Mo11Fe2Ni13 (R-3m)

The starting structure is that of MoCo (R-3m), with the Mo on one of its sites replaced by Fe, and Co replaced by Ni.

VASP relaxed the atoms and the lattice in PBE, with PBE PAW potentials (Fe_pv, Ni_pv, Mo_pv), a 520 eV cutoff, Gaussian smearing of 0.1 eV and 6×6×6 k-points along the computed cell's own vectors. The spins are collinear and spin–orbit coupling is left out, so no moment has an orbital part. An atom's moment is the part within a sphere round it, so the atoms' moments needn't add up to the cell's. In a test, such moments on V to Ni lay typically 0.2 to 0.4 μB from measured ordered moments. In a test, a search of spin orders like the one below ended with antiparallel spins for three in four known antiferromagnets, and with parallel ones for seven in eight ferromagnets.

Computing times, on virtual CPUs of a shared Intel Xeon server
Method | k-points | Work | Runs | Total CPU time
PBE (VASP) | 6×6×6 | 1 cell of 26 atoms, relaxed | 3 | 13 h
A total includes any relaxation, mostly from another method's geometry, and further runs for band edges, spin states, other properties or references, whose cells and meshes can differ.

The PBE formation energy is against the pure elements, each relaxed by the same method, and has no fitted corrections. In a test on known compounds, such values lay typically 0.05 eV per atom from measured enthalpies, and over 0.18 in one case of ten. It doesn't show whether the crystal is stable against other compounds.

The crystal is trigonal (R-3m). Its 26-atom cell in POSCAR format:
Mo11Fe2Ni13
1.0
4.729 0 0
-2.3645 -4.0954 0
0 2.7303 -17.2015
Fe Ni Mo
2 13 11
Direct
0.9183 0.8367 0.755
0.0817 0.1633 0.245
0.2038 0.9124 0.6211
0.7035 0.9092 0.1149
0.7086 0.9124 0.6211
0.2057 0.9092 0.1149
0.7086 0.4173 0.6211
0.2057 0.4114 0.1149
0.2965 0.0908 0.8851
0.7962 0.0876 0.3789
0.7943 0.0908 0.8851
0.2914 0.0876 0.3789
0.7943 0.5886 0.8851
0.2914 0.5827 0.3789
0 0 0
0.3267 0.6534 0.98
0.8259 0.6517 0.4776
0.1741 0.3483 0.5224
0.6733 0.3466 0.02
0.2738 0.5476 0.8214
0.7721 0.5441 0.3162
0.2279 0.4559 0.6838
0.7262 0.4524 0.1786
0.4155 0.831 0.2466
0.5845 0.169 0.7534
0.5 0 0.5

Spin moments in μB, in the same order of atoms:
PBE: 2.45 2.45 0.07 0.04 0.07 0.04 0.07 0.04 0.04 0.07 0.04 0.07 0.04 0.07 0.04 −0.07 0.04 0.04 −0.07 −0.01 −0.01 −0.01 −0.01 −0.25 −0.25 0.00

Property | Method and value
Net spin moment of the 26-atom cell | PBE gives 4.82 μB
Formation energy | PBE gives −0.006 eV/atom
Volume | PBE gives 12.81 Å³ per atom

In PBE the state given has parallel spins, and no gap or one of under 0.1 eV. Its spins started with sizes of 3 μB on Fe and 1.5 μB on Ni. The crystal was first relaxed from a start with parallel spins, and one other pattern of signs was then tried at that geometry. The first state is the one given. The other had antiparallel spins that cancel, and lay 8 meV per atom of Fe above it. So small a difference leaves the true order open. The relaxation kept the symmetry of the atoms and their starting spins. Any distortions of under 0.02 Å were then averaged out.